Relaxed structures: In3AlN3P

Films of In3AlN3P with (010) faces were cut to different thicknesses. Each has the bulk's composition, and bare surfaces. Indices refer to the conventional cell of the ordered crystal (Cm). The in-plane lattice was held at the bulk's, and all atoms relaxed.

In3AlN3P (Cm), relaxed in r2SCAN (VASP):
{"group": "Cm", "cell": {"a": 7.29, "b": 7.158, "c": 6.063, "beta": 124.9}, "sites": [["Al", "2a", 0.295, 0.5, 0.5296], ["In", "2a", 0.2291, 0, 0.5111], ["In", "4b", 0.2328, 0.275, 0.977], ["N", "2a", 0.3663, 0.5, 0.2753], ["N", "4b", 0.3691, 0.2729, 0.732], ["P", "2a", 0.4058, 0, 0.2658]]}

In3AlN3P (Cm), relaxed in PBEsol (VASP):
{"group": "Cm", "cell": {"a": 7.278, "b": 7.145, "c": 6.047, "beta": 124.98}, "sites": [["Al", "2a", 0.2962, 0.5, 0.5307], ["In", "2a", 0.2289, 0, 0.5109], ["In", "4b", 0.2325, 0.2753, 0.9766], ["N", "2a", 0.3664, 0.5, 0.2743], ["N", "4b", 0.3689, 0.2716, 0.7324], ["P", "2a", 0.4058, 0, 0.266]]}

The (010) surface of In3AlN3P (Cm), 3.6 Å film, relaxed in r2SCAN (VASP):
8
Lattice="6.2715 -0.0049 0 -1.8256 5.782 0 0 0 16.2643" pbc="T T F"
In 3.523 4.714 6.443
N 3.268 2.531 7.525
Al 4.249 0.992 8.132
P 0.208 1.312 8.132
In 0.016 4.137 8.132
N 1.952 5.065 8.132
N 3.268 2.531 8.739
In 3.523 4.714 9.821

The (010) surface of In3AlN3P (Cm), 3.6 Å film, relaxed in PBEsol (VASP):
8
Lattice="6.2506 0.0009 0 -1.8142 5.7682 0 0 0 16.2643" pbc="T T F"
In 3.534 4.735 6.466
N 3.267 2.561 7.523
Al 4.213 0.992 8.132
P 0.217 1.242 8.132
In 0.005 4.091 8.132
N 1.928 5.043 8.132
N 3.267 2.561 8.741
In 3.534 4.735 9.798

The (010) surface of In3AlN3P (Cm), 7.1 Å film, relaxed in r2SCAN (VASP):
16
Lattice="6.2715 -0.0049 0 -1.8256 5.782 0 0 0 19.8369" pbc="T T F"
In 3.666 4.433 6.816
P 1.253 2.014 7.116
N 2.881 2.322 7.086
In 0.179 4.232 8.083
N 2.173 5.29 8.287
Al 3.582 1.282 8.421
In 0.906 1.443 9.761
N -0.905 4.986 9.828
N 3.144 2.092 10.009
In 3.129 4.332 10.076
Al -0.466 4.176 11.416
N -0.05 2.402 11.55
In 4.228 1.338 11.754
P 3.476 4.902 12.721
N -1.168 5.215 12.751
In 1.443 1.545 13.021

The (010) surface of In3AlN3P (Cm), 7.1 Å film, relaxed in PBEsol (VASP):
16
Lattice="6.2506 0.0009 0 -1.8142 5.7682 0 0 0 19.8369" pbc="T T F"
In 3.678 4.43 6.866
P 1.246 2.007 7.113
N 2.88 2.323 7.069
In 0.18 4.219 8.098
N 2.164 5.268 8.291
Al 3.586 1.289 8.421
In 0.894 1.442 9.746
N -0.914 4.983 9.827
N 3.118 2.1 10.01
In 3.112 4.327 10.091
Al -0.447 4.173 11.416
N -0.055 2.383 11.546
In 4.212 1.335 11.739
P 3.464 4.891 12.724
N -1.152 5.206 12.768
In 1.46 1.545 12.971

The (010) surface of In3AlN3P (Cm), 10.7 Å film, relaxed in r2SCAN (VASP):
24
Lattice="6.2715 -0.0049 0 -1.8256 5.782 0 0 0 23.4096" pbc="T T F"
In 3.592 4.344 6.527
N 2.737 2.252 6.965
P 1.13 1.968 7.223
N 2.231 5.308 8.084
Al 3.596 1.28 8.265
In 0.266 4.233 8.307
In 3.406 4.337 9.712
In 1.086 1.486 9.938
N 3.33 2.15 9.855
N -0.817 5.017 10.095
In 4.289 1.622 11.705
N 0.074 2.373 11.705
Al -0.112 4.281 11.705
P 2.113 4.973 11.705
N -0.817 5.017 13.315
In 1.086 1.486 13.472
N 3.33 2.15 13.555
In 3.406 4.337 13.697
Al 3.596 1.28 15.145
In 0.266 4.233 15.103
N 2.231 5.308 15.325
P 1.13 1.968 16.187
N 2.737 2.252 16.444
In 3.592 4.344 16.883

The (010) surface of In3AlN3P (Cm), 10.7 Å film, relaxed in PBEsol (VASP):
24
Lattice="6.2506 0.0009 0 -1.8142 5.7682 0 0 0 23.4096" pbc="T T F"
In 3.638 4.327 6.605
N 2.748 2.265 6.959
P 1.134 1.966 7.231
N 2.222 5.285 8.083
Al 3.592 1.283 8.274
In 0.255 4.222 8.311
In 3.385 4.33 9.724
In 1.083 1.485 9.938
N 3.306 2.152 9.871
N -0.825 5.011 10.09
In 4.277 1.625 11.705
N 0.077 2.362 11.705
Al -0.13 4.27 11.705
P 2.092 4.971 11.705
N -0.825 5.011 13.319
In 1.083 1.485 13.471
N 3.306 2.152 13.538
In 3.385 4.33 13.686
Al 3.592 1.283 15.136
In 0.255 4.222 15.099
N 2.222 5.285 15.326
P 1.134 1.966 16.179
N 2.748 2.265 16.45
In 3.638 4.327 16.805
